Relaxed structures: La3Y2Sn3

In La3Y2Sn3, one Sn atom in 12 was replaced by Cd, In or Bi. All runs used one cell of 32 atoms, in which the atoms and the lattice relaxed.

Cd substituting for Sn in La3Y2Sn3 (P63/mcm), 1 in 12, relaxed in r2SCAN:
{"group": "Amm2", "cell": {"a": 13.655, "b": 16.183, "c": 9.28}, "sites": [["Cd", "2b", 0.5, 0, 0.5958], ["La", "2a", 0, 0, 0.2431], ["La", "2b", 0.5, 0, 0.2492], ["La", "4c", 0.2481, 0, 0.756], ["La", "4d", 0, 0.1223, 0.8763], ["La", "4e", 0.5, 0.1214, 0.8752], ["La", "8f", 0.2498, 0.1224, 0.1232], ["Sn", "2a", 0, 0, 0.5998], ["Sn", "4c", 0.2529, 0, 0.4004], ["Sn", "4d", 0, 0.1986, 0.1986], ["Sn", "4e", 0.5, 0.1985, 0.1989], ["Sn", "8f", 0.2482, 0.1989, 0.8013], ["Y", "8f", 0.1244, 0.1665, 0.4997], ["Y", "8f", 0.3746, 0.1698, 0.5012]]}

Cd substituting for Sn in La3Y2Sn3 (P63/mcm), 1 in 12, relaxed in PBEsol:
{"group": "Amm2", "cell": {"a": 13.262, "b": 16.015, "c": 9.172}, "sites": [["Cd", "2b", 0.5, 0, 0.5926], ["La", "2a", 0, 0, 0.2433], ["La", "2b", 0.5, 0, 0.2463], ["La", "4c", 0.2494, 0, 0.7577], ["La", "4d", 0, 0.1224, 0.8758], ["La", "4e", 0.5, 0.1216, 0.875], ["La", "8f", 0.2504, 0.1223, 0.1238], ["Sn", "2a", 0, 0, 0.5986], ["Sn", "4c", 0.2532, 0, 0.4026], ["Sn", "4d", 0, 0.1993, 0.1988], ["Sn", "4e", 0.5, 0.199, 0.1991], ["Sn", "8f", 0.2482, 0.1995, 0.8011], ["Y", "8f", 0.125, 0.1661, 0.4999], ["Y", "8f", 0.3743, 0.1698, 0.5005]]}

In substituting for Sn in La3Y2Sn3 (P63/mcm), 1 in 12, relaxed in r2SCAN:
{"group": "Amm2", "cell": {"a": 13.687, "b": 16.138, "c": 9.306}, "sites": [["In", "2b", 0.5, 0, 0.5995], ["La", "2a", 0, 0, 0.2437], ["La", "2b", 0.5, 0, 0.2455], ["La", "4c", 0.2492, 0, 0.7561], ["La", "4d", 0, 0.1223, 0.8773], ["La", "4e", 0.5, 0.1218, 0.8761], ["La", "8f", 0.2494, 0.1224, 0.1229], ["Sn", "2a", 0, 0, 0.601], ["Sn", "4c", 0.251, 0, 0.399], ["Sn", "4d", 0, 0.199, 0.1987], ["Sn", "4e", 0.5, 0.199, 0.1988], ["Sn", "8f", 0.2489, 0.199, 0.8014], ["Y", "8f", 0.1245, 0.1664, 0.4998], ["Y", "8f", 0.3749, 0.1673, 0.5006]]}

In substituting for Sn in La3Y2Sn3 (P63/mcm), 1 in 12, relaxed in PBEsol:
{"group": "Amm2", "cell": {"a": 13.294, "b": 15.977, "c": 9.198}, "sites": [["In", "2b", 0.5, 0, 0.5966], ["La", "2a", 0, 0, 0.2435], ["La", "2b", 0.5, 0, 0.2439], ["La", "4c", 0.2495, 0, 0.757], ["La", "4d", 0, 0.1224, 0.8764], ["La", "4e", 0.5, 0.122, 0.8764], ["La", "8f", 0.2496, 0.1225, 0.1234], ["Sn", "2a", 0, 0, 0.5992], ["Sn", "4c", 0.2516, 0, 0.4012], ["Sn", "4d", 0, 0.1994, 0.1988], ["Sn", "4e", 0.5, 0.1995, 0.1994], ["Sn", "8f", 0.2489, 0.1996, 0.801], ["Y", "8f", 0.1249, 0.1663, 0.4998], ["Y", "8f", 0.3747, 0.1679, 0.5004]]}

Bi substituting for Sn in La3Y2Sn3 (P63/mcm), 1 in 12, relaxed in r2SCAN:
{"group": "Amm2", "cell": {"a": 13.641, "b": 16.154, "c": 9.322}, "sites": [["Bi", "2b", 0.5, 0, 0.6035], ["La", "2a", 0, 0, 0.2452], ["La", "2b", 0.5, 0, 0.2409], ["La", "4c", 0.2489, 0, 0.7557], ["La", "4d", 0, 0.1223, 0.8781], ["La", "4e", 0.5, 0.1238, 0.8813], ["La", "8f", 0.25, 0.1222, 0.1221], ["Sn", "2a", 0, 0, 0.6028], ["Sn", "4c", 0.2501, 0, 0.3976], ["Sn", "4d", 0, 0.1989, 0.1992], ["Sn", "4e", 0.5, 0.1991, 0.1996], ["Sn", "8f", 0.2504, 0.1986, 0.8005], ["Y", "8f", 0.1252, 0.1666, 0.5004], ["Y", "8f", 0.3741, 0.1688, 0.4982]]}

Bi substituting for Sn in La3Y2Sn3 (P63/mcm), 1 in 12, relaxed in PBEsol:
{"group": "Amm2", "cell": {"a": 13.277, "b": 15.972, "c": 9.224}, "sites": [["Bi", "2b", 0.5, 0, 0.6031], ["La", "2a", 0, 0, 0.2462], ["La", "2b", 0.5, 0, 0.2421], ["La", "4c", 0.2488, 0, 0.7545], ["La", "4d", 0, 0.1226, 0.8781], ["La", "4e", 0.5, 0.1242, 0.881], ["La", "8f", 0.2501, 0.1226, 0.1222], ["Sn", "2a", 0, 0, 0.6023], ["Sn", "4c", 0.25, 0, 0.3981], ["Sn", "4d", 0, 0.1995, 0.2], ["Sn", "4e", 0.5, 0.1996, 0.2001], ["Sn", "8f", 0.2503, 0.1991, 0.7999], ["Y", "8f", 0.125, 0.1666, 0.5003], ["Y", "8f", 0.3743, 0.1686, 0.4983]]}
